Relaxed structures: ZnSe

In ZnSe, every Se atom was replaced by S or Te. Each began in the structure of ZnSe, and the atoms and the lattice relaxed within its symmetry.

ZnS (R3m), held on the lattice of ZnSe, relaxed in PBEsol:
{"group": "R3m", "cell": {"a": 3.981, "c": 58.626}, "sites": [["S", "3a", 0, 0, 0.1249], ["S", "3a", 0, 0, 0.3472], ["S", "3a", 0, 0, 0.5694], ["S", "3a", 0, 0, 0.7361], ["S", "3a", 0, 0, 0.8472], ["S", "3a", 0, 0, 0.9583], ["Zn", "3a", 0, 0, 0], ["Zn", "3a", 0, 0, 0.1666], ["Zn", "3a", 0, 0, 0.3889], ["Zn", "3a", 0, 0, 0.6111], ["Zn", "3a", 0, 0, 0.7777], ["Zn", "3a", 0, 0, 0.8889]]}
